Relaxed structures: TiPtSi2

Films of TiPtSi2 with (010) faces were cut to different thicknesses. Each has the bulk's composition, and bare surfaces. Indices refer to the conventional cell of the ordered crystal (Pmn21). The in-plane lattice was held at the bulk's, and all atoms relaxed.

The (010) surface of TiPtSi2 (Pmn21), 5.6 Å film, relaxed in r2SCAN:
8
Lattice="5.0909 0 0 0 3.9855 0 0 0 17.5647" pbc="T T F"
Si 4.363 0 6.581
Ti 1.82 0 7.009
Pt 3.373 1.993 7.817
Si 0.625 1.993 8.186
Si 3.171 0 9.379
Pt 0.828 0 9.747
Ti 4.365 1.993 10.556
Si 1.818 1.993 10.983

The (010) surface of TiPtSi2 (Pmn21), 5.6 Å film, relaxed in PBEsol:
8
Lattice="5.0665 0 0 0 4.0199 0 0 0 17.5647" pbc="T T F"
Si 4.344 0 6.648
Ti 1.809 0 7.04
Pt 3.345 2.01 7.83
Si 0.636 2.01 8.19
Si 3.169 0 9.375
Pt 0.811 0 9.734
Ti 4.342 2.01 10.525
Si 1.81 2.01 10.917

The (010) surface of TiPtSi2 (Pmn21), 11.1 Å film, relaxed in r2SCAN:
16
Lattice="5.0909 0 0 0 3.9855 0 0 0 23.1289" pbc="T T F"
Si 4.814 0 6.526
Ti 2.281 0 6.995
Si 0.817 1.993 7.61
Pt 3.594 1.993 8.085
Pt 0.434 0 9.282
Si 2.967 0 9.594
Si 1.443 1.993 10.369
Ti 4.013 1.993 11.088
Ti 1.468 0 12.041
Si 3.988 0 12.76
Si 0.421 1.993 13.535
Pt 2.98 1.993 13.847
Pt 1.049 0 15.044
Si 3.362 0 15.519
Ti 4.827 1.993 16.133
Si 2.269 1.993 16.603

The (010) surface of TiPtSi2 (Pmn21), 11.1 Å film, relaxed in PBEsol:
16
Lattice="5.0665 0 0 0 4.0199 0 0 0 23.1289" pbc="T T F"
Si 4.789 0 6.685
Ti 2.272 0 7.13
Si 0.835 2.01 7.728
Pt 3.543 2.01 8.196
Pt 0.359 0 9.355
Si 2.955 0 9.697
Si 1.477 2.01 10.363
Ti 4.037 2.01 11.123
Ti 1.504 0 12.005
Si 4.01 0 12.766
Si 0.421 2.01 13.432
Pt 2.892 2.01 13.774
Pt 1.009 0 14.933
Si 3.368 0 15.401
Ti 4.805 2.01 15.999
Si 2.255 2.01 16.444

The (010) surface of TiPtSi2 (Pmn21), 16.7 Å film, relaxed in r2SCAN:
24
Lattice="5.0909 0 0 0 3.9855 0 0 0 28.693" pbc="T T F"
Si 4.972 0 6.449
Ti 2.438 0 6.911
Si 0.989 1.993 7.552
Pt 3.769 1.993 7.954
Pt 0.606 0 9.228
Si 3.123 0 9.491
Si 1.563 1.993 10.343
Ti 4.124 1.993 11.046
Ti 1.539 0 12.037
Si 4.072 0 12.75
Si 0.424 1.993 13.375
Pt 2.926 1.993 13.757
Pt 0.38 0 14.936
Si 2.97 0 15.318
Si 1.526 1.993 15.943
Ti 4.085 1.993 16.656
Ti 1.579 0 17.647
Si 4.109 0 18.35
Si 0.578 1.993 19.202
Pt 3.151 1.993 19.465
Pt 1.224 0 20.739
Si 3.535 0 21.141
Ti 4.983 1.993 21.782
Si 2.427 1.993 22.244

The (010) surface of TiPtSi2 (Pmn21), 16.7 Å film, relaxed in PBEsol:
24
Lattice="5.0665 0 0 0 4.0199 0 0 0 28.693" pbc="T T F"
Si 4.91 0 6.644
Ti 2.391 0 7.063
Si 0.978 2.01 7.705
Pt 3.698 2.01 8.102
Pt 0.566 0 9.338
Si 3.105 0 9.62
Si 1.585 2.01 10.415
Ti 4.133 2.01 11.091
Ti 1.565 0 12.083
Si 4.085 0 12.759
Si 0.446 2.01 13.398
Pt 2.937 2.01 13.755
Pt 0.404 0 14.938
Si 2.98 0 15.295
Si 1.551 2.01 15.934
Ti 4.099 2.01 16.61
Ti 1.599 0 17.602
Si 4.118 0 18.278
Si 0.572 2.01 19.073
Pt 3.099 2.01 19.355
Pt 1.165 0 20.591
Si 3.511 0 20.988
Ti 4.924 2.01 21.63
Si 2.377 2.01 22.049
